KYPdO3 (Imm2)

This crystal was modelled from KScCuO3 (Imm2; itself made from Sr2CuO3 by substitution) by replacing Sc by Y, then replacing Cu by Pd.

How was it computed?
The geometry is from PBEsol (420 eV cutoff) under symmetry constraints. Values from the machine-learned potential PET-OMAD-S and r2SCAN follow a separate relaxation.

Computing times, on virtual CPUs of a shared Intel Xeon (Granite Rapids) server
Method | k-points | One run
PBEsol | 11×11×11 | 3.8 min on 1 CPU
r2SCAN | 11×11×11 | 2.5 min on 1 CPU
PET-OMAD-S | n/a | under 1 s on 1 CPU
One run is the wall time to compute the 6-atom cell from scratch, at fixed geometry with those k-points, plus any analysis of its bands, orbitals and charges, which differs between methods.

A machine-learned potential finds that this structure, once disturbed, distorts and gains at least 29 meV per atom.

What does the calculation predict?
Property | Method and value
Band gap (eV) | PBEsol gives 0.81, r2SCAN gives 1.12
Formation energy (eV/atom) | PBEsol gives −1.933, r2SCAN gives −2.079
Volume per atom (Å³) | PBEsol gives 13.67, PET-OMAD-S gives 13.68, r2SCAN gives 13.94
Harmonic-mean electron mass (m_e) | PBEsol gives 0.474, r2SCAN gives 0.515
Harmonic-mean hole mass (m_e) | PBEsol gives 1.97

In PBEsol the gap is indirect; the valence edge is mainly O p and Pd d.

What is known of its stability?
At 0 K, PET-OMAD-S finds it unstable, with imaginary vibration at the zone centre (down to 103i cm⁻¹).

Where are the atoms?
The crystal is orthorhombic (Imm2). Its primitive cell in extended XYZ format, in Å:
6
Lattice="-3.4047 0 0 0 3.9255 0 1.7024 -1.9628 -6.1369" pbc="T T T"
O -1.702 1.963 -5.839
O -1.702 0 -4.245
O 0 1.963 -2.171
K -1.702 0 -1.782
Y 0 1.963 -4.263
Pd 0 1.963 -0.111

K has 7 O at 2.46 to 2.69 Å; Y has 7 O at 2.09 to 2.60 Å; Pd has 4 O at 2.00 to 2.06 Å.